Orthorhombic KBaTi2O6 from first principles

The starting structure is that of KTiO3 (P4mm), with 1/2 of the K replaced by Ba in one ordered arrangement.

Our DFT code relaxed the cell in PBEsol, with our DFT code's soft PAW datasets, plane waves to 420 eV, Gaussian smearing of 0.1 eV. A copy was also relaxed with the machine-learned potential MACE-MPA-0.

Computing times, on virtual CPUs of a shared Intel Xeon server
Method | k-points | One run
PBEsol (our DFT code) | 9×4×8 | 2.3 min on 1 CPU
OFR2 (VASP) | 9×4×8 | not given
r2SCAN (our DFT code) | 9×4×8 | 91 s on 1 CPU
HSE06 (VASP) | 8×4×8 | not given
MACE-MPA-0 | n/a | under 1 s on 1 CPU
One run is the wall time to compute the 10-atom cell from scratch, at fixed geometry with those k-points, plus any analysis of its bands, orbitals and charges, which differs between methods. HSE06 (VASP) takes its exact exchange from every second k-point along each axis.

The resistivity is only the part that phonons cause in a perfect, ordered crystal, by the Boltzmann equation with harmonic phonons and no thermal expansion. In tests, half of 74 compounds measured 1.1 to 2 times r2SCAN's value, or 1.2 to 2.1 times PBEsol's, in part from their defects. A quarter measured more, carbides often several times as much, and a few about a third less than was computed. Oxides are less sure: in IrO₂, both functionals give only about a quarter of a clean crystal's value. The mean over directions is the inverse of the mean conductivity, and is near a polycrystal's value.

data_KBaTi2O6
_symmetry_space_group_name_H-M 'Pmm2'
_symmetry_Int_Tables_number 25
_cell_length_a 3.933
_cell_length_b 7.903
_cell_length_c 3.973
_cell_angle_alpha 90
_cell_angle_beta 90
_cell_angle_gamma 90
loop_
_atom_site_label
_atom_site_fract_x
_atom_site_fract_y
_atom_site_fract_z
O1 0.5 0.2475 0.5852
O2 0 0 0.5849
O3 0 0.2479 0.0912
O4 0 0.5 0.5845
K1 0.5 0.5 0.0737
Ti1 0 0.2584 0.5618
Ba1 0.5 0 0.0753

Property | Method and value
Formation energy (eV/atom) | PBEsol gives −2.774, MACE-MPA-0 gives −2.807
Volume per atom (Å³) | PBEsol gives 12.35, MACE-MPA-0 gives 12.94
Resistivity from phonons at 300 K (mean over directions), in μΩ cm | PBEsol gives 56.6
Bulk modulus (GPa) | PBEsol gives 125, MACE-MPA-0 gives 102

It has no band gap in PBEsol, and the states at the Fermi level are mainly O p. It has none in HSE06 either. The hybrid HSE06 in our DFT code has no result, as its relaxation didn't settle in 14 steps.

At 0 K, PBEsol finds no imaginary vibration in a supercell of 180 atoms. LDA in the program VASP relaxes the crystal into a higher symmetry, or very nearly so.